Relaxed structures from a DFT study of La on B's site in BN (P63/mmc)

They can include metastable forms and reference structures, such as a clean host or a free molecule. Learned potentials proposed many of the starting structures, and made any amorphous part.

A periodic cell (B99LaN100, charge +2, atomic moments summing to 1.5 μB), relaxed in r2SCAN+rVV10:
200
Lattice="12.5026 0 0 6.2513 10.8276 0 0 0 13.0573" pbc="T T T"
N 1.375 0.645 1.249
N 11.14 0.641 1.161
B 7.541 10.046 1.241
B 17.479 10.044 1.193
B 2.563 1.435 1.306
B 9.955 1.431 1.255
N 6.259 9.368 1.349
N 8.731 0.697 1.443
N 2.526 2.874 1.416
N 9.998 2.87 1.412
B 11.237 3.615 1.402
B 13.79 3.614 1.404
N 8.779 9.345 1.446
N 16.241 9.343 1.4
N 3.787 0.7 1.485
N 12.513 2.96 1.493
N 11.253 5.045 1.542
N 13.77 5.046 1.531
B 6.26 7.916 1.528
B 16.258 7.907 1.543
B 10.026 10.081 1.516
B 14.994 10.078 1.475
B 5.024 1.432 1.6
B 7.496 1.43 1.586
N 5.015 2.872 1.628
N 7.508 2.87 1.626
B 3.775 3.599 1.559
B 8.748 3.596 1.567
N 3.765 5.037 1.618
N 8.758 5.035 1.643
B 5.015 5.758 1.638
B 10.001 5.761 1.618
B 12.512 5.761 1.572
B 15.023 5.761 1.597
N 5.012 7.203 1.591
N 7.508 7.204 1.614
N 10.011 7.198 1.65
N 12.511 7.196 1.641
N 15.011 7.198 1.618
B 8.764 7.907 1.579
B 11.261 7.918 1.639
B 13.761 7.917 1.619
N 11.263 9.362 1.63
N 13.758 9.36 1.607
B 12.511 10.085 1.631
N 6.26 0.7 1.65
B 6.261 3.596 1.655
N 6.261 5.038 1.67
B 7.507 5.757 1.656
La 12.44 1.149 3.02
B 6.248 0.727 4.916
N 4.993 1.45 4.939
N 7.503 1.449 4.943
B 4.998 2.894 4.948
B 7.497 2.894 4.948
N 6.248 3.615 4.912
B 6.248 5.061 4.917
B 8.749 5.061 4.942
N 4.996 5.784 4.92
N 7.499 5.784 4.912
N 10.001 5.779 4.931
N 14.997 5.78 4.942
B 10 7.227 4.912
B 12.499 7.228 4.91
B 14.997 7.227 4.924
N 11.248 7.948 4.891
N 13.749 7.948 4.9
N 8.746 7.954 4.941
B 11.251 9.39 4.91
B 13.747 9.39 4.919
N 12.499 10.113 4.895
B 3.753 0.726 5.033
B 8.742 0.726 5.044
N 3.742 3.614 4.992
N 8.754 3.613 4.988
B 3.746 5.062 4.951
B 11.25 5.067 5.015
B 13.749 5.067 5.022
N 12.499 5.779 4.967
B 4.995 7.225 4.964
B 7.5 7.225 4.956
N 6.248 7.954 5.013
N 16.251 7.954 4.955
B 8.756 9.389 5.033
N 9.995 10.115 4.975
N 15.002 10.115 4.989
B 2.506 2.903 5.148
B 9.99 2.903 5.149
B 16.241 9.389 5.051
N 2.49 1.449 5.197
N 10.006 1.449 5.208
N 11.254 3.612 5.17
N 13.745 3.613 5.176
B 6.248 9.377 5.184
N 7.494 10.126 5.195
N 17.502 10.125 5.214
B 12.5 2.926 5.402
B 1.277 0.722 5.465
B 11.22 0.721 5.485
N 12.5 1.456 5.566
N 3.76 0.702 8.235
N 6.26 0.702 8.184
N 8.76 0.703 8.23
B 5.011 1.424 8.208
B 7.509 1.425 8.206
N 5.01 2.867 8.201
N 7.51 2.868 8.197
B 3.762 3.591 8.23
B 6.26 3.59 8.192
B 8.757 3.592 8.225
N 3.759 5.033 8.207
N 6.26 5.033 8.183
N 8.76 5.034 8.201
N 11.26 5.035 8.245
N 13.762 5.034 8.248
B 5.01 5.754 8.194
B 7.509 5.755 8.191
B 10.009 5.756 8.212
B 12.511 5.757 8.233
B 15.013 5.756 8.218
N 5.009 7.198 8.2
N 7.51 7.199 8.197
N 10.011 7.199 8.188
N 12.511 7.199 8.19
N 15.011 7.199 8.193
B 6.259 7.916 8.221
B 8.76 7.918 8.206
B 11.261 7.921 8.187
B 13.761 7.92 8.189
B 16.261 7.918 8.208
N 8.761 9.364 8.229
N 11.261 9.365 8.181
N 13.762 9.364 8.181
N 16.262 9.364 8.228
B 10.013 10.085 8.22
B 12.511 10.086 8.183
B 15.009 10.085 8.219
N 1.26 0.702 8.303
N 11.259 0.702 8.296
B 2.514 1.426 8.286
B 10.005 1.427 8.281
B 12.511 1.426 8.334
N 2.51 2.869 8.272
N 10.01 2.869 8.266
N 12.511 2.87 8.32
B 11.258 3.594 8.292
B 13.764 3.594 8.295
N 6.26 9.363 8.256
B 7.512 10.082 8.278
B 17.51 10.081 8.276
B 1.246 0.731 11.372
B 3.751 0.728 11.399
B 6.249 0.729 11.414
B 8.747 0.729 11.379
B 11.252 0.73 11.358
N 12.5 1.45 11.352
N 2.498 1.451 11.394
N 4.998 1.45 11.418
N 7.498 1.451 11.406
N 9.998 1.451 11.372
B 2.5 2.895 11.404
B 5 2.894 11.419
B 7.498 2.895 11.415
B 9.997 2.896 11.396
B 12.5 2.891 11.397
N 3.749 3.616 11.419
N 6.249 3.616 11.433
N 8.748 3.616 11.419
N 11.249 3.615 11.422
N 13.75 3.615 11.423
B 3.749 5.059 11.418
B 6.249 5.059 11.427
B 8.749 5.06 11.43
B 11.25 5.061 11.432
B 13.751 5.06 11.428
N 4.999 5.781 11.421
N 7.499 5.781 11.432
N 10 5.781 11.441
N 12.501 5.781 11.441
N 15.001 5.78 11.425
B 4.998 7.223 11.392
B 7.5 7.223 11.406
B 10 7.224 11.431
B 12.501 7.225 11.436
B 15.001 7.224 11.41
N 6.249 7.945 11.383
N 8.75 7.946 11.413
N 11.25 7.946 11.441
N 13.751 7.946 11.425
N 16.251 7.946 11.386
B 6.249 9.386 11.357
B 8.751 9.388 11.392
B 11.251 9.39 11.423
B 13.749 9.39 11.408
B 16.249 9.388 11.364
N 7.499 10.111 11.376
N 10 10.112 11.408
N 12.5 10.112 11.424
N 15 10.112 11.382
N 17.501 10.11 11.353

A periodic cell (B47LaN48, charge -1, atomic moments summing to 0.5 μB), relaxed in r2SCAN+rVV10:
96
Lattice="3.7508 -6.4965 6.5286 -7.5016 0 6.5286 -5.001 -8.662 0" pbc="T T T"
N 0.032 -1.43 1.299
B -1.277 -0.713 1.349
N -2.498 -5.808 1.388
B -2.504 -2.893 1.417
N -6.328 -8 1.538
B -1.256 -5.068 1.511
B -3.77 -5.048 1.506
N -1.242 -3.613 1.495
B 0.011 -2.875 1.467
N -4.978 -5.683 1.78
La -4.516 -7.608 2.905
N -8.731 -9.399 4.815
B -8.738 -7.951 4.838
N -4.984 -2.91 4.844
B -4.983 -1.463 4.765
B -3.734 -12.292 4.919
N -2.488 -11.568 4.9
B -7.487 -10.118 4.926
N -1.239 -9.4 4.936
N 0.011 -7.233 4.87
B 0.016 -5.791 4.894
N -1.237 -5.069 4.942
N 1.265 -5.071 4.86
B -6.239 -3.625 4.899
B -3.739 -3.629 4.939
B -1.236 -3.627 4.942
N -2.486 -2.904 4.911
N -4.988 -11.569 4.97
B -2.491 -10.128 4.997
B -1.239 -7.953 4.97
N -7.499 -7.225 5.029
B -7.499 -5.783 4.993
B -4.984 -10.133 5.095
N -6.238 -9.393 5.088
N -2.482 -7.228 5.125
B -2.479 -5.791 5.069
N -6.247 -5.062 5.077
N -3.744 -5.072 5.102
N -3.74 -9.412 5.157
B -6.262 -7.939 5.226
B -5.008 -5.775 5.251
B -3.738 -7.953 5.366
N -5.017 -7.219 5.449
N -11.074 -8.032 7.323
B -11.163 -9.414 7.563
B -9.934 -7.273 7.647
N -9.947 -10.158 7.855
N -8.685 -7.965 7.929
N 1.235 -7.964 7.897
N 0.008 -10.095 7.975
B -8.713 -9.409 7.97
B -0.005 -7.226 8.02
B -3.75 -13.745 8.115
B -1.248 -9.386 8.083
N -1.256 -7.942 8.112
B -7.477 -7.23 8.142
N -7.499 -5.782 8.147
N -0.028 -5.785 8.068
N -6.245 -3.611 8.102
B -4.979 -2.91 8.067
N -6.243 -12.282 8.19
N -3.742 -12.282 8.229
B -7.486 -11.565 8.186
B -4.98 -11.566 8.22
B -2.473 -11.545 8.225
N -7.479 -10.124 8.166
N -2.508 -10.086 8.155
B -6.236 -9.396 8.241
B -3.746 -9.38 8.237
B -2.499 -7.224 8.213
N -2.508 -5.783 8.204
B -6.255 -5.052 8.194
B -3.75 -5.064 8.241
B -1.256 -5.065 8.158
N -3.738 -3.626 8.191
N -4.992 -10.115 8.251
N -6.237 -7.95 8.276
N -3.751 -7.938 8.297
B -4.995 -7.219 8.296
N -5.006 -5.774 8.272
N -6.227 -13.726 11.247
N -2.48 -7.242 11.237
B -7.485 -14.452 11.305
N -8.737 -13.73 11.28
B -6.238 -12.287 11.317
N -7.489 -11.565 11.336
N -3.735 -9.403 11.342
B -3.733 -7.957 11.29
N -4.985 -7.236 11.323
B -4.98 -5.789 11.345
B -8.738 -12.294 11.355
N -4.988 -11.562 11.382
B -7.492 -10.123 11.385
B -4.988 -10.12 11.359
N -6.239 -9.4 11.351
B -6.237 -7.955 11.359

A periodic cell (B47LaN48, charge +2, net moment 2 μB), relaxed in HSE06:
96
Lattice="3.7508 -6.4965 6.5286 -7.5016 0 6.5286 -5.001 -8.662 0" pbc="T T T"
N -3.639 -8.007 1.331
B -3.728 -5.019 1.262
B -1.265 -0.761 1.265
N -2.497 -5.773 1.38
N 0.001 -1.456 1.359
B -1.245 -5.051 1.542
N -1.249 -3.612 1.535
B -2.494 -2.891 1.478
B 0.002 -2.899 1.523
La -5.068 -7.152 3.009
N -2.505 -11.542 4.832
N 1.245 -5.05 4.825
B -3.754 -12.269 4.851
N -5.006 -11.542 4.924
B -2.495 -10.105 4.919
N -8.748 -9.384 4.919
N -1.252 -9.382 4.878
B -8.754 -7.946 4.942
B -1.246 -7.945 4.939
N -0.008 -7.218 4.857
B -0.003 -5.775 4.871
N -1.259 -5.053 4.942
B -1.254 -3.608 4.939
N -4.999 -2.89 4.933
N -2.503 -2.887 4.95
B -5.004 -1.442 4.874
B -7.51 -10.108 4.989
B -6.248 -3.604 4.963
B -3.754 -3.602 5.002
B -5.002 -10.116 5.075
N -6.25 -9.376 5.13
N -3.755 -9.373 5.089
N -7.485 -7.224 5.102
N -2.511 -7.221 5.108
B -7.508 -5.771 5.075
B -2.492 -5.77 5.098
N -6.239 -5.062 5.124
N -3.758 -5.059 5.15
B -6.276 -7.959 5.387
B -3.723 -7.959 5.363
B -4.999 -5.745 5.408
N -4.999 -7.222 5.523
N -1.26 -12.146 7.742
N -2.609 -14.491 7.775
B -3.808 -13.708 7.81
B -2.535 -11.502 7.812
B -11.231 -9.439 7.849
N -3.76 -12.265 7.921
B -9.947 -7.214 7.862
N -9.99 -10.129 8.04
N -2.516 -10.083 8.027
N 0.002 -10.091 7.961
B -1.254 -9.373 8.035
N 1.24 -7.951 7.957
B -0.01 -7.22 8.021
N -0.029 -5.774 7.997
B -5.013 -11.545 8.108
B -8.744 -9.393 8.105
N -8.729 -7.943 8.064
N -1.252 -7.939 8.125
B -1.269 -5.049 8.14
N -6.254 -12.27 8.167
B -7.505 -11.552 8.207
N -7.503 -10.108 8.202
N -5.005 -10.108 8.203
B -6.255 -9.387 8.247
B -3.763 -9.374 8.188
B -7.491 -7.214 8.203
B -2.501 -7.217 8.221
N -7.507 -5.773 8.194
N -2.507 -5.777 8.229
B -6.255 -5.053 8.242
N -6.256 -3.613 8.166
N -3.751 -3.614 8.225
B -4.999 -2.906 8.158
N -6.252 -7.942 8.276
N -3.752 -7.937 8.269
B -5.003 -7.217 8.301
N -5.006 -5.774 8.285
B -3.753 -5.054 8.268
B -7.502 -14.435 11.332
N -8.75 -13.713 11.299
B -8.751 -12.272 11.326
N -7.496 -11.551 11.335
N -6.247 -9.386 11.348
B -6.252 -7.942 11.348
B -3.75 -7.943 11.346
N -5.001 -7.22 11.336
B -4.999 -5.773 11.327
N -6.24 -13.716 11.375
B -6.245 -12.272 11.369
N -4.988 -11.556 11.429
B -7.496 -10.108 11.352
B -4.997 -10.108 11.384
N -3.743 -9.392 11.388
N -2.498 -7.219 11.352

A periodic cell (B47LaN48, charge +1, net moment 1 μB), relaxed in HSE06:
96
Lattice="3.7508 -6.4965 6.5286 -7.5016 0 6.5286 -5.001 -8.662 0" pbc="T T T"
N -3.645 -8.034 1.249
B -1.255 -0.784 1.252
B -3.773 -5.02 1.374
N 0.011 -1.457 1.388
N -2.526 -5.792 1.495
N -3.753 -3.58 1.481
B -2.503 -2.892 1.514
B -0.001 -2.901 1.55
B -1.269 -5.064 1.599
N -1.257 -3.616 1.573
La -4.955 -7.233 2.857
N 1.244 -5.049 4.827
B -3.752 -12.268 4.862
N -5.005 -11.542 4.925
N -2.505 -11.542 4.853
B -2.496 -10.107 4.942
N -8.748 -9.382 4.908
N -1.253 -9.382 4.902
B -8.756 -7.942 4.936
B -1.246 -7.945 4.949
N -0.006 -7.218 4.867
B -0.002 -5.774 4.871
N -1.257 -5.053 4.938
B -1.254 -3.607 4.932
N -5 -2.89 4.923
N -2.503 -2.885 4.939
B -5.003 -1.442 4.87
B -7.509 -10.106 4.971
B -6.25 -3.605 4.955
B -3.754 -3.602 4.982
B -5.003 -10.113 5.061
N -6.25 -9.375 5.097
N -3.755 -9.374 5.093
N -7.491 -7.219 5.076
N -2.509 -7.22 5.102
B -7.508 -5.769 5.051
B -2.494 -5.769 5.075
N -6.245 -5.058 5.105
N -3.756 -5.057 5.116
B -6.274 -7.95 5.314
B -3.73 -7.953 5.329
B -5.003 -5.75 5.33
N -5.002 -7.218 5.451
N -2.691 -14.531 7.674
B -3.824 -13.674 7.817
N -1.287 -12.145 7.837
B -2.512 -11.474 7.914
B -11.189 -9.43 7.859
B -9.97 -7.257 7.892
N -3.762 -12.245 7.963
N -9.965 -10.153 8.032
N -8.716 -7.954 8.048
N 1.237 -7.949 7.979
B -0.008 -7.209 8.04
N -0.034 -5.764 8.02
B -5.01 -11.533 8.13
N -2.521 -10.049 8.067
B -8.733 -9.399 8.095
B -1.254 -9.359 8.074
N -1.25 -7.921 8.143
N -6.252 -12.264 8.18
B -7.501 -11.55 8.212
N -7.49 -10.111 8.203
N -5.002 -10.095 8.212
B -6.251 -9.381 8.243
B -3.763 -9.355 8.195
B -7.494 -7.222 8.188
B -2.499 -7.206 8.225
N -7.515 -5.778 8.202
N -2.509 -5.769 8.232
B -6.266 -5.052 8.237
B -1.272 -5.039 8.158
N -6.256 -3.615 8.174
N -3.744 -3.621 8.223
B -4.99 -2.912 8.153
N -6.247 -7.938 8.263
N -3.754 -7.92 8.262
B -5.004 -7.208 8.287
N -5.013 -5.77 8.273
B -3.758 -5.053 8.262
N -8.752 -13.713 11.322
B -3.748 -7.941 11.348
N -5.001 -7.22 11.337
N -2.497 -7.221 11.348
B -4.999 -5.772 11.337
B -7.503 -14.435 11.358
N -6.243 -13.715 11.378
B -8.752 -12.273 11.363
B -6.25 -12.272 11.388
N -4.994 -11.552 11.438
N -7.499 -11.549 11.361
B -7.499 -10.108 11.379
B -4.998 -10.106 11.394
N -6.249 -9.386 11.365
N -3.745 -9.389 11.392
B -6.252 -7.942 11.356

A periodic cell (B47LaN48), relaxed in HSE06:
96
Lattice="3.7508 -6.4965 6.5286 -7.5016 0 6.5286 -5.001 -8.662 0" pbc="T T T"
N -3.594 -8.027 1.162
B -3.768 -5.004 1.35
B -1.302 -0.736 1.317
N 0.003 -1.428 1.444
N -2.514 -5.784 1.467
N -3.75 -3.575 1.496
B -2.509 -2.883 1.529
N -2.533 -1.463 1.472
B -1.266 -5.056 1.593
N -1.254 -3.608 1.588
B -0.006 -2.872 1.577
La -4.984 -7.249 2.713
N 1.244 -5.049 4.838
B -3.752 -12.27 4.87
N -5.006 -11.543 4.925
N -2.506 -11.543 4.851
B -2.496 -10.108 4.933
N -8.75 -9.382 4.907
N -1.251 -9.383 4.898
B -8.756 -7.94 4.927
B -1.246 -7.944 4.947
N -0.005 -7.218 4.874
B -0.001 -5.774 4.882
N -1.257 -5.052 4.934
B -6.251 -3.606 4.948
B -1.254 -3.607 4.932
N -5.001 -2.889 4.92
N -2.504 -2.885 4.938
B -5.005 -1.441 4.871
B -7.51 -10.105 4.966
B -5.003 -10.112 5.045
B -7.506 -5.771 5.031
B -3.755 -3.603 4.976
N -6.252 -9.378 5.084
N -3.754 -9.376 5.066
N -7.492 -7.22 5.06
N -2.506 -7.22 5.085
B -2.495 -5.771 5.059
N -6.244 -5.057 5.08
N -3.754 -5.055 5.097
B -3.734 -7.951 5.275
B -6.268 -7.948 5.269
B -5.001 -5.756 5.278
N -5.001 -7.218 5.399
N -2.643 -14.506 7.718
N -1.264 -12.119 7.753
B -11.189 -9.414 7.846
B -3.805 -13.744 7.869
B -2.505 -11.492 7.896
B -9.943 -7.254 7.863
N -3.749 -12.276 8.01
N -9.962 -10.15 8.032
N -0.058 -5.778 8.023
B -4.991 -11.558 8.148
N -2.528 -10.058 8.062
B -8.727 -9.4 8.095
B -1.261 -9.367 8.076
N -8.695 -7.955 8.056
B -0.022 -7.219 8.052
N -6.249 -12.274 8.183
B -7.495 -11.558 8.211
N -7.485 -10.118 8.204
N -5 -10.11 8.214
B -6.244 -9.389 8.242
B -3.764 -9.364 8.193
N -1.269 -7.931 8.151
B -7.483 -7.219 8.191
B -2.511 -7.212 8.222
N -7.509 -5.772 8.201
N -2.522 -5.774 8.226
B -1.278 -5.054 8.152
B -6.266 -5.042 8.235
N -6.258 -3.603 8.179
N -3.744 -3.621 8.221
B -4.989 -2.907 8.156
N -6.241 -7.942 8.262
N -3.763 -7.926 8.259
B -5.005 -7.208 8.283
N -5.016 -5.767 8.268
B -3.762 -5.055 8.258
N -8.752 -13.712 11.333
B -7.506 -14.433 11.373
N -6.244 -13.715 11.369
B -8.752 -12.274 11.377
B -6.249 -12.273 11.382
N -4.993 -11.552 11.429
N -7.497 -11.55 11.356
B -7.498 -10.11 11.38
B -4.997 -10.107 11.397
N -6.248 -9.386 11.37
N -3.745 -9.388 11.398
B -6.25 -7.941 11.372
B -3.751 -7.939 11.361
N -5.002 -7.219 11.351
N -2.5 -7.22 11.351
B -4.998 -5.771 11.375

A periodic cell (B47LaN48, charge -1, net moment 1 μB), relaxed in HSE06:
96
Lattice="3.7508 -6.4965 6.5286 -7.5016 0 6.5286 -5.001 -8.662 0" pbc="T T T"
B -1.253 -5.053 1.717
N -1.241 -3.606 1.675
B -2.493 -2.876 1.716
B 0.009 -2.872 1.656
N -2.515 -1.455 1.714
N -3.737 -3.565 1.791
N 0.016 -1.434 1.752
B -1.278 -0.718 1.835
B -3.685 -9.41 1.881
N -2.496 -5.774 1.877
N -6.36 -7.997 1.962
B -2.439 -7.255 1.955
B -3.756 -4.992 2
N -3.59 -8.033 2.068
N -5.006 -5.595 2.158
B -3.781 -12.287 4.746
N -2.511 -11.569 4.712
N 1.216 -5.056 4.719
B -2.515 -10.121 4.836
B -8.759 -7.95 4.839
B -0.017 -5.778 4.828
B -5.02 -1.451 4.838
N -5.018 -11.557 4.86
B -7.515 -10.112 4.917
B -5.014 -10.114 4.903
N -8.771 -9.391 4.873
N -6.265 -9.395 4.934
N -3.76 -9.4 4.921
N -1.265 -9.397 4.859
B -6.261 -7.948 4.917
B -3.768 -7.949 4.919
B -1.263 -7.947 4.899
N -7.519 -7.225 4.924
N -2.513 -7.228 4.948
N -0.015 -7.228 4.862
B -7.514 -5.783 4.92
B -5.015 -5.789 4.936
B -2.517 -5.784 4.944
N -1.269 -5.06 4.904
B -6.268 -3.621 4.914
B -3.766 -3.617 4.947
B -1.267 -3.619 4.901
N -5.019 -2.892 4.918
N -2.516 -2.892 4.935
N -5.015 -7.229 4.969
N -6.268 -5.061 4.964
N -3.765 -5.058 4.973
La -1.137 -13.614 7.009
N -5.003 -5.766 8.048
B -3.751 -5.054 8.044
N -6.235 -12.269 8.101
B -7.48 -11.552 8.076
N -7.473 -10.112 8.113
N -4.987 -10.101 8.135
B -6.23 -9.382 8.111
N -6.229 -7.939 8.103
N -3.751 -7.919 8.082
N -1.255 -7.925 8.14
B -4.994 -7.204 8.069
B -2.498 -7.209 8.081
N -2.506 -5.77 8.05
B -1.257 -5.05 8.113
B -6.253 -5.045 8.102
N -6.242 -3.605 8.117
N -3.73 -3.616 8.052
B -4.979 -2.903 8.119
B -4.975 -11.549 8.169
N -9.95 -10.145 8.234
B -8.717 -9.394 8.215
B -3.751 -9.354 8.157
B -7.469 -7.216 8.178
B -0.003 -7.213 8.199
N -7.496 -5.771 8.16
N -0.036 -5.772 8.222
N -3.735 -12.263 8.309
N -2.514 -10.046 8.283
B -1.247 -9.358 8.254
N -8.685 -7.951 8.291
B -3.773 -13.74 8.374
B -2.49 -11.481 8.476
N -8.76 -13.723 10.92
B -7.504 -14.446 11.044
B -8.76 -12.274 11.034
N -6.265 -13.723 11.239
N -7.513 -11.561 11.219
N -5.02 -7.251 11.244
N -2.519 -7.222 11.238
B -6.257 -12.277 11.267
B -7.518 -10.112 11.334
B -6.264 -7.953 11.338
B -3.778 -7.959 11.274
B -5.008 -5.782 11.271
N -5.017 -11.56 11.398
B -5.017 -10.117 11.389
N -6.268 -9.401 11.371
N -3.767 -9.396 11.386

A periodic cell (B47LaN48, charge -2, net moment 2 μB), relaxed in HSE06:
96
Lattice="3.7508 -6.4965 6.5286 -7.5016 0 6.5286 -5.001 -8.662 0" pbc="T T T"
B -0.005 -2.888 1.631
N 0 -1.454 1.647
B -3.723 -9.389 1.692
N -1.255 -3.624 1.7
B -2.51 -2.9 1.717
N -2.525 -1.473 1.683
B -1.276 -0.722 1.716
N -6.358 -7.999 1.809
N -3.642 -7.999 1.766
B -1.266 -5.069 1.771
N -3.756 -3.603 1.829
B -2.472 -7.265 1.885
N -2.507 -5.781 1.986
B -3.758 -5.004 2.216
N -5.007 -5.545 2.74
B -5.011 -5.764 4.343
N -2.508 -11.555 4.705
B -3.77 -12.275 4.762
B -2.514 -10.108 4.824
B -6.239 -7.933 4.837
B -3.778 -7.935 4.829
N -5.008 -7.232 4.755
N -6.277 -5.051 4.846
N 1.232 -5.051 4.758
N -3.74 -5.046 4.842
N -5.005 -11.551 4.885
B -7.505 -10.105 4.943
B -5.01 -10.104 4.897
N -8.762 -9.385 4.901
N -6.257 -9.387 4.932
N -3.758 -9.393 4.892
N -1.261 -9.385 4.852
B -8.752 -7.94 4.858
B -1.267 -7.935 4.885
N -7.511 -7.221 4.877
N -2.511 -7.219 4.88
N -0.01 -7.219 4.893
B -7.5 -5.77 4.884
B -2.516 -5.767 4.899
B -0.009 -5.77 4.871
N -1.252 -5.05 4.945
B -6.266 -3.631 4.897
B -3.754 -3.625 4.92
B -1.257 -3.609 4.939
N -5.01 -2.893 4.9
B -5.011 -1.455 4.868
N -2.503 -2.884 4.975
La -1.272 -13.156 7.017
B -3.764 -5.07 8.036
N -3.745 -3.629 8.049
N -6.245 -12.288 8.149
B -7.492 -11.57 8.094
N -7.487 -10.129 8.131
B -6.24 -9.403 8.142
N -6.241 -7.958 8.121
N -3.76 -7.944 8.085
B -5.004 -7.225 8.068
B -2.512 -7.228 8.092
N -5.014 -5.786 8.051
N -2.519 -5.788 8.06
B -6.264 -5.065 8.094
N -6.254 -3.623 8.106
B -4.995 -2.909 8.096
N -9.976 -10.145 8.178
N -4.997 -10.123 8.199
B -8.736 -9.406 8.193
B -3.753 -9.383 8.2
N -1.268 -7.948 8.158
B -7.484 -7.236 8.196
B -0.016 -7.234 8.204
N -7.51 -5.789 8.178
B -1.273 -5.071 8.155
B -4.982 -11.573 8.265
N -2.518 -10.074 8.349
B -1.262 -9.379 8.305
N -8.705 -7.965 8.29
N -0.052 -5.795 8.258
B -3.785 -13.761 8.394
N -3.746 -12.285 8.461
B -2.482 -11.506 8.655
N -8.758 -13.724 10.988
B -8.755 -12.274 11.036
B -7.51 -14.449 11.197
N -7.508 -11.551 11.237
N -6.261 -13.714 11.303
B -6.25 -12.27 11.311
N -5.011 -7.233 11.329
N -2.512 -7.23 11.308
B -4.999 -5.778 11.278
N -5.018 -11.549 11.444
B -7.514 -10.106 11.358
B -5.013 -10.108 11.444
N -6.267 -9.388 11.424
B -3.765 -7.953 11.359
B -6.26 -7.941 11.399
N -3.766 -9.388 11.452

A periodic cell (B47LaN48, charge -4), relaxed in HSE06:
96
Lattice="3.7508 -6.4965 6.5286 -7.5016 0 6.5286 -5.001 -8.662 0" pbc="T T T"
B -0.008 -2.88 1.639
B -3.722 -9.374 1.695
N -1.252 -3.622 1.708
B -2.519 -2.901 1.713
N -2.528 -1.472 1.679
N 0 -1.448 1.658
B -1.281 -0.706 1.719
N -6.359 -7.992 1.836
N -3.639 -7.996 1.796
B -1.264 -5.073 1.782
N -3.759 -3.601 1.795
B -2.47 -7.267 1.882
N -2.481 -5.79 1.985
B -3.783 -5.05 2.086
N -5.009 -5.55 2.715
B -5.01 -5.757 4.279
N -2.514 -11.554 4.701
N -5.006 -7.232 4.729
B -3.77 -12.277 4.773
B -2.514 -10.119 4.835
N -1.262 -9.387 4.849
B -6.237 -7.931 4.814
B -3.778 -7.934 4.812
N -6.272 -5.055 4.826
N -3.741 -5.048 4.815
N 1.221 -5.047 4.768
N -5.011 -11.547 4.885
B -7.511 -10.103 4.936
B -5.011 -10.103 4.896
N -8.764 -9.386 4.902
N -6.26 -9.387 4.926
N -3.76 -9.392 4.899
B -8.757 -7.932 4.855
B -1.263 -7.939 4.882
N -7.506 -7.221 4.866
N -2.51 -7.221 4.871
N -0.011 -7.22 4.901
B -7.495 -5.77 4.866
B -2.519 -5.767 4.87
B -0.003 -5.765 4.866
N -1.257 -5.049 4.923
B -6.266 -3.638 4.887
B -3.758 -3.63 4.897
B -1.26 -3.609 4.925
N -5.01 -2.899 4.894
B -5.024 -1.455 4.878
N -2.506 -2.884 4.962
La -1.254 -13.113 6.927
N -3.747 -3.626 8.025
B -7.495 -11.57 8.088
N -7.485 -10.127 8.123
B -6.237 -9.403 8.149
N -6.236 -7.956 8.126
N -3.76 -7.943 8.102
B -4.998 -7.223 8.088
B -2.512 -7.225 8.103
N -5.013 -5.784 8.065
N -2.523 -5.786 8.066
B -6.261 -5.061 8.114
B -3.765 -5.067 8.053
N -6.253 -3.618 8.11
B -4.995 -2.905 8.085
N -6.255 -12.287 8.152
N -9.974 -10.143 8.164
N -5 -10.12 8.216
B -8.734 -9.405 8.182
B -3.745 -9.387 8.216
N -1.27 -7.943 8.156
B -7.48 -7.235 8.198
B -0.018 -7.231 8.197
N -7.5 -5.788 8.192
B -1.278 -5.071 8.165
B -4.988 -11.578 8.286
N -2.517 -10.078 8.328
B -1.263 -9.382 8.286
N -8.697 -7.967 8.278
N -0.059 -5.794 8.255
B -3.784 -13.762 8.399
N -3.772 -12.292 8.474
B -2.464 -11.549 8.544
N -8.76 -13.725 10.962
B -8.755 -12.295 11.02
N -7.504 -11.55 11.228
N -6.248 -13.707 11.318
B -6.248 -12.272 11.318
B -7.54 -14.427 11.362
N -5.012 -11.549 11.444
B -7.51 -10.117 11.371
N -6.265 -9.39 11.441
B -3.765 -7.956 11.399
B -6.249 -7.94 11.423
N -5.009 -7.237 11.388
N -2.515 -7.24 11.364
B -4.973 -5.753 11.433
B -5.011 -10.112 11.454
N -3.765 -9.398 11.463
